Relaxed structures: GeSc2Te4

In GeSc2Te4, every Sc atom was replaced by Ga or Sb. Each began in the structure of GeSc2Te4, and the atoms and the lattice relaxed within its symmetry.

GeGa2Te4 (I-4m2), held on the lattice of GeSc2Te4, relaxed in PBEsol:
{"group": "I-4m2", "cell": {"a": 5.824, "c": 11.527}, "sites": [["Ga", "2b", 0, 0, 0.5], ["Ga", "2c", 0, 0.5, 0.25], ["Ge", "2a", 0, 0, 0], ["Te", "4e", 0, 0, 0.2534], ["Te", "4f", 0, 0.5, 0.0095]]}
